Relaxed structures: LiPtF6

In LiPtF6, every Pt atom was replaced by As or Ir. Each began in the structure of LiPtF6, and the atoms and the lattice relaxed within its symmetry.

LiPtF6 (R-3), relaxed in vdW-DF-cx (SIESTA):
{"group": "R-3", "cell": {"a": 4.966, "c": 13.783}, "sites": [["F", "18f", 0.0052, 0.3173, 0.0804], ["Li", "3b", 0, 0, 0.5], ["Pt", "3a", 0, 0, 0]]}

LiAsF6 (R-3), relaxed in vdW-DF-cx (SIESTA):
{"group": "R-3", "cell": {"a": 4.967, "c": 13.523}, "sites": [["As", "3a", 0, 0, 0], ["F", "18f", 0.0132, 0.7121, 0.0767], ["Li", "3b", 0, 0, 0.5]]}

LiIrF6 (R-3), spin-polarized, relaxed in PBEsol (VASP) (doubtful):
{"group": "R-3", "cell": {"a": 5.079, "c": 13.565}, "sites": [["F", "18f", 0.0115, 0.6296, 0.7476], ["Ir", "3a", 0, 0, 0], ["Li", "3b", 0, 0, 0.5]]}

LiIrF6 (R-3), spin-polarized, relaxed in vdW-DF-cx (SIESTA):
{"group": "R-3", "cell": {"a": 5.016, "c": 13.91}, "sites": [["F", "18f", 0.0159, 0.6991, 0.0793], ["Ir", "3a", 0, 0, 0], ["Li", "3b", 0, 0, 0.5]]}

LiAsF6 (R-3), held on the lattice of LiPtF6, relaxed in PBEsol (VASP) (doubtful):
{"group": "R-3", "cell": {"a": 5.012, "c": 13.498}, "sites": [["As", "3a", 0, 0, 0], ["F", "18f", 0.0265, 0.4071, 0.7423], ["Li", "3b", 0, 0, 0.5]]}

LiAsF6 (R-3), held on the lattice of LiPtF6, relaxed in vdW-DF-cx (SIESTA):
{"group": "R-3", "cell": {"a": 4.965, "c": 13.776}, "sites": [["As", "3a", 0, 0, 0], ["F", "18f", 0.0153, 0.7134, 0.0757], ["Li", "3b", 0, 0, 0.5]]}
